Relaxed structures: LaB4C2

One point defect at a time was put into LaB4C2: B vacancy; B-on-C antisite; La vacancy. The perfect cell has 28 atoms. Its lattice was held, and the atoms relaxed.

LaB4C2 (P4/mmm), relaxed in LDA (VASP):
{"group": "P4/mmm", "cell": {"a": 4.145, "c": 3.712}, "sites": [["B", "4o", 0.1947, 0.5, 0.5], ["C", "2h", 0.5, 0.5, 0.1966], ["La", "1a", 0, 0, 0]]}

A neutral B vacancy in LaB4C2 (P4/mmm), 28-atom cell, relaxed in LDA (VASP):
27
Lattice="-4.1448 -4.1448 -3.712 4.1448 4.1448 -3.712 4.1448 -4.1448 -3.712" pbc="T T T"
C 2.121 -2.072 -8.162
C 2.037 -6.217 -8.146
C 2.074 -2.072 -6.698
C 6.181 -2.072 -6.702
B -0.792 -6.217 -5.568
B 0.837 -6.217 -5.568
B 2.143 -5.037 -5.568
B 2.072 -3.363 -5.568
B -0.824 -2.072 -5.568
B 0.8 -2.072 -5.568
B 3.317 -2.072 -5.568
B 4.938 -2.072 -5.568
B 2.072 -0.782 -5.568
B 6.194 -0.815 -5.568
B 6.2 0.812 -5.568
B 2.143 0.893 -5.568
C 2.074 -2.072 -4.438
C 2.074 2.072 -4.448
La -0.028 -4.054 -3.688
La -0.028 -0.091 -3.688
La 4.117 0.091 -3.736
La 4.117 4.054 -3.736
C -2.071 -2.072 -2.976
C 2.121 -2.072 -2.974
B 0.84 -2.072 -1.856
B 2.055 -0.812 -1.856
B 2.049 0.815 -1.856

A neutral B-on-C antisite in LaB4C2 (P4/mmm), 28-atom cell, relaxed in LDA (VASP):
{"group": "I4mm", "cell": {"a": 8.29, "c": 7.424}, "sites": [["B", "2a", 0, 0, 0.3426], ["B", "8d", 0, 0.1519, 0.9899], ["B", "8d", 0, 0.1526, 0.5046], ["B", "8d", 0, 0.3473, 0.9966], ["B", "8d", 0, 0.3481, 0.5098], ["C", "2a", 0, 0, 0.1394], ["C", "2a", 0, 0, 0.6489], ["C", "2a", 0, 0, 0.8419], ["C", "4b", 0, 0.5, 0.1555], ["C", "4b", 0, 0.5, 0.3516], ["La", "8c", 0.2419, 0.2419, 0.2523]]}

A neutral La vacancy in LaB4C2 (P4/mmm), 28-atom cell, relaxed in LDA (VASP):
{"group": "I4/mmm", "cell": {"a": 8.29, "c": 7.424}, "sites": [["B", "32o", 0.0983, 0.2493, 0.2469], ["C", "16m", 0.247, 0.247, 0.4016], ["La", "2b", 0, 0, 0.5], ["La", "4c", 0, 0.5, 0]]}
